Relaxed structures: Hf2SSeTe2

In Hf2SSeTe2, one S atom in 6 was replaced by P or As. All runs used one cell of 36 atoms, in which the atoms and the lattice relaxed.

P substituting for S in Hf2SSeTe2 (Cm), 1 in 6, relaxed in PBE+D3(BJ):
36
Lattice="4.2859 -5.6016 6.0503 -4.2859 -5.6016 -6.0503 9.889 -5.6016 -5.7672" pbc="T T T"
Hf 4.2 -9.336 -8.916
Te 1.563 -9.336 -7.722
Se 5.096 -11.202 -7.197
Se 5.096 -7.47 -7.197
Hf 2.742 -7.472 -5.901
Hf 9.87 -13.06 -5.768
Hf 9.853 -9.336 -5.758
Hf 9.87 -5.612 -5.768
S 0.618 -7.488 -4.547
S 7.726 -13.072 -4.398
S 7.713 -9.336 -4.391
S 7.726 -5.6 -4.398
Te 4.014 -5.602 -4.152
Te 4.026 -9.336 -4.15
Te 11.134 -14.938 -4.001
Te 11.118 -11.201 -3.994
Te 11.118 -7.47 -3.994
Hf 1.39 -9.336 -2.969
Hf 1.349 -5.552 -3.04
Hf 8.468 -11.196 -2.827
Hf 8.468 -7.476 -2.827
Te -1.239 -9.336 -1.789
Te -1.257 -5.603 -1.776
Te -1.257 -1.866 -1.776
Te 5.837 -11.219 -1.674
Te 5.837 -7.453 -1.674
Se 2.3 -11.213 -1.302
Se 2.3 -7.459 -1.302
Se 2.29 -3.734 -1.291
Se 9.37 -9.336 -1.135
Hf 7.028 -5.598 0.149
Hf 6.964 -9.336 0.173
P 4.806 -9.336 1.466
S 4.904 -5.583 1.503
Te 8.3 -7.469 1.898
Hf 5.635 -7.518 3.01

As substituting for S in Hf2SSeTe2 (Cm), 1 in 6, relaxed in PBE+D3(BJ):
36
Lattice="4.283 -5.6084 6.0409 -4.283 -5.6084 -6.0409 9.9009 -5.6084 -5.7717" pbc="T T T"
Hf 4.205 -9.347 -8.911
Te 1.573 -9.347 -7.716
Se 5.109 -11.213 -7.193
Se 5.109 -7.482 -7.193
Hf 2.756 -7.482 -5.898
Hf 9.88 -13.077 -5.768
Hf 9.868 -9.347 -5.758
Hf 9.88 -5.618 -5.768
S 0.629 -7.502 -4.544
S 7.732 -13.086 -4.403
S 7.727 -9.347 -4.395
S 7.732 -5.609 -4.403
Te 4.036 -9.347 -4.145
Te 4.017 -5.606 -4.147
Te 11.135 -14.956 -4.002
Te 11.131 -11.216 -3.998
Te 11.131 -7.478 -3.998
Hf 1.397 -9.347 -2.968
Hf 1.36 -5.582 -3.02
Hf 8.48 -11.212 -2.835
Hf 8.48 -7.482 -2.835
Te -1.232 -9.347 -1.786
Te -1.253 -5.61 -1.772
Te -1.253 -1.867 -1.772
Te 5.852 -11.236 -1.685
Te 5.852 -7.459 -1.685
Se 2.307 -11.224 -1.292
Se 2.307 -7.471 -1.292
Se 2.291 -3.739 -1.294
Se 9.386 -9.347 -1.145
Hf 6.998 -9.347 0.147
Hf 7.039 -5.604 0.142
As 4.693 -9.347 1.396
S 4.912 -5.584 1.496
Te 8.299 -7.48 1.894
Hf 5.643 -7.504 3.021
